Tetragonal CuZnFeF6 from first principles

The starting structure is that of LiZnRhF6 (P42nm), with Rh replaced by Fe, and Li replaced by Cu.

Method
VASP relaxed the atoms and the lattice in PBE+U, with PBE PAW potentials (F, Fe_pv, Cu, Zn), a 520 eV cutoff, Gaussian smearing of 0.05 eV, U = 5.3 eV on Fe d and 5×5×2 k-points along the computed cell's own vectors. r2SCAN was run once at that geometry, with no U, from the same starting spins. The spins are collinear and spin–orbit coupling is left out, so no moment has an orbital part. An atom's moment is the part within a sphere round it, so the atoms' moments needn't add up to the cell's. In a test, such moments on V to Ni lay typically 0.2 to 0.4 μB from measured ordered moments. In a test, a search of spin orders like the one below ended with antiparallel spins for three in four known antiferromagnets, and with parallel ones for seven in eight ferromagnets.

Computing times, on virtual CPUs of a shared server
Method | k-points | Work | Runs | Total CPU time
PBE+U (VASP) | 5×5×2 | 1 cell of 18 atoms, relaxed | 4 | 6.7 h
r2SCAN (VASP) | 5×5×2 | 1 cell of 18 atoms, fixed geometry | 1 | 4.3 h
A total includes any relaxation, mostly from another method's geometry, and further runs for band edges, spin states, other properties or references, whose cells and meshes can differ.

The PBE+U formation energy is against the pure elements, each relaxed by the same method but with no U on Fe. It includes the fitted corrections of Wang et al. (2021) that the Materials Project uses: −0.462 eV for each F and −2.256 eV for each Fe. In a test on known compounds, such values lay typically 0.05 eV per atom from measured enthalpies, and over 0.18 in one case of ten. It doesn't show whether the crystal is stable against other compounds.

Structure
The crystal is tetragonal, P42nm (No. 102), with a = 4.723 Å, c = 9.861 Å. These and the sites are of the conventional cell, and the computed one has 18 atoms.

Element | Site | Position | Spin moment in PBE+U (μB) | Spin moment in r2SCAN (μB)
F | 4c | 0.2972, 0.2972, 0.0006 | 0.07 | 0.07
F | 4c | 0.1998, 0.8002, 0.1698 | 0.05 | 0.06
F | 4c | 0.3001, 0.3001, 0.3295 | 0.04 | 0.06
Fe | 2a | 0, 0, 0.3330 | 3.93 | 3.94
Cu | 2a | 0, 0, 0.0002 | 0.64 | 0.58
Zn | 2a | 0, 0, 0.6670 | 0.01 | 0.01

Results
Net spin moment of the 18-atom cell: PBE+U gives 10.00 μB, r2SCAN gives 10.00 μB
Formation energy: PBE+U gives −2.328 eV/atom
Volume: PBE+U gives 12.22 Å³ per atom

In PBE+U the state given has parallel spins, and a gap at the computed k-points. Its spins started with sizes of 5 μB on Fe and 1 μB on Cu. The crystal was first relaxed from a start with parallel spins, and two other patterns of signs were then tried at that geometry. The first state is the one given. The nearest other had antiparallel spins that cancel, and lay 10 meV per atom of Cu or Fe above it. So small a difference leaves the true order open. The relaxation kept the symmetry of the atoms and their starting spins. Any distortions of under 0.02 Å were then averaged out.